Relaxed structures: SiO2

One point defect at a time was put into SiO2: O vacancy; Si vacancy; Li interstitial. The perfect cell has 27 atoms. Its lattice was held, and the atoms relaxed.

A neutral O vacancy in SiO2 (P3121), 27-atom cell, relaxed in PBE (VASP):
26
Lattice="2.5147 4.3555 -5.5179 2.5147 -4.3555 -5.5179 -5.0293 0 -5.5179" pbc="T T T"
Si -1.266 -1.925 -12.647
O 1.587 0.986 -11.894
O -1.004 -3.164 -11.603
Si -2.311 -0.171 -11.261
Si 2.493 -0.079 -11.058
O 1.481 -1.079 -10.274
O -1.109 3.368 -10.153
O -1.614 0.759 -10.094
O 3.422 0.7 -9.979
Si -1.304 2.081 -9.178
Si 1.241 -2.176 -9.097
O 2.545 2.711 -8.457
O 0.065 1.738 -8.377
O -2.508 -2.521 -8.283
O -0.011 -1.654 -8.208
O 2.53 -2.346 -8.13
O -2.457 2.511 -8.1
Si 1.349 2.173 -7.49
Si -1.286 -2.081 -7.308
O 1.857 0.844 -6.696
O 0.95 3.4 -6.501
O -1.698 -0.778 -6.432
Si -2.611 0.046 -5.366
O 1.666 -1.156 -4.949
O -1.621 0.743 -4.271
Si 1.293 -2.227 -3.786

A neutral Si vacancy in SiO2 (P3121), 27-atom cell, spin-polarized, relaxed in PBE (VASP):
26
Lattice="2.5147 4.3555 -5.5179 2.5147 -4.3555 -5.5179 -5.0293 0 -5.5179" pbc="T T T"
Si -1.193 -2.055 -12.893
O -1.709 -0.754 -12.076
O 1.758 1.086 -11.825
O 1.481 -1.362 -10.704
O -1.031 3.225 -10.401
O -1.71 0.732 -9.884
O 3.193 0.736 -9.776
Si 1.368 -2.286 -9.316
Si -1.23 2.133 -9.211
O 2.733 -2.512 -8.485
O -2.341 -2.541 -8.376
O 0.166 1.886 -8.42
O 0.214 -1.696 -8.32
O -2.341 2.677 -8.159
O 2.681 2.635 -7.939
Si -1.095 -2.073 -7.422
Si 1.232 2.274 -7.263
O -1.545 -0.728 -6.624
O 0.749 3.6 -6.352
O -3.475 1.069 -6.336
O 1.4 1.028 -6.233
Si -2.57 -0.034 -5.569
Si 2.379 -0.015 -5.463
O 1.421 -1.077 -4.689
O -1.66 0.636 -4.388
Si 1.239 -2.226 -3.557

A neutral Li interstitial in SiO2 (P3121), 27-atom cell, relaxed in PBE (VASP):
28
Lattice="2.5147 4.3555 -5.5179 2.5147 -4.3555 -5.5179 -5.0293 0 -5.5179" pbc="T T T"
Si -1.089 -2.033 -12.904
O -1.554 -0.666 -12.155
O 1.393 1.02 -11.775
Si 2.395 -0.029 -11.023
O -0.946 3.197 -10.462
O 1.465 -1.18 -10.343
O -1.678 0.715 -9.876
O 3.27 0.715 -9.87
Si -1.153 2.132 -9.252
Si 1.396 -2.343 -9.199
O -2.26 -2.564 -8.56
O 2.825 -2.549 -8.462
O 0.254 1.773 -8.442
O -2.217 2.695 -8.161
O 0.276 -1.833 -8.078
O 2.812 2.679 -8.115
Li 0.153 0.043 -7.455
Si -1.199 -2.191 -7.398
Si 1.403 2.367 -7.383
O -1.498 -0.705 -6.702
O 0.91 3.696 -6.608
O 1.492 1.051 -6.364
O -3.389 1.137 -6.284
Si -2.496 -0.007 -5.568
Si 2.484 0.002 -5.539
O 1.479 -1.122 -4.914
O -1.575 0.604 -4.362
Si 1.325 -2.248 -3.738
